Relaxed structures: AlCu

Hydrostatic pressure was applied to AlCu. The atoms and the lattice relaxed at each pressure.

AlCu (Pm-3m), at 2 GPa, relaxed in PBE (Quantum ESPRESSO) (doubtful):
{"group": "Pm-3m", "cell": {"a": 2.976}, "sites": [["Al", "1a", 0, 0, 0], ["Cu", "1b", 0.5, 0.5, 0.5]]}

AlCu (Pm-3m), at 4 GPa, relaxed in PBE (Quantum ESPRESSO):
{"group": "Pm-3m", "cell": {"a": 2.957}, "sites": [["Al", "1a", 0, 0, 0], ["Cu", "1b", 0.5, 0.5, 0.5]]}

AlCu (Pm-3m), at 6 GPa, relaxed in PBE (Quantum ESPRESSO):
{"group": "Pm-3m", "cell": {"a": 2.944}, "sites": [["Al", "1a", 0, 0, 0], ["Cu", "1b", 0.5, 0.5, 0.5]]}

AlCu (Pm-3m), at 8 GPa, relaxed in PBE (Quantum ESPRESSO):
{"group": "Pm-3m", "cell": {"a": 2.93}, "sites": [["Al", "1a", 0, 0, 0], ["Cu", "1b", 0.5, 0.5, 0.5]]}
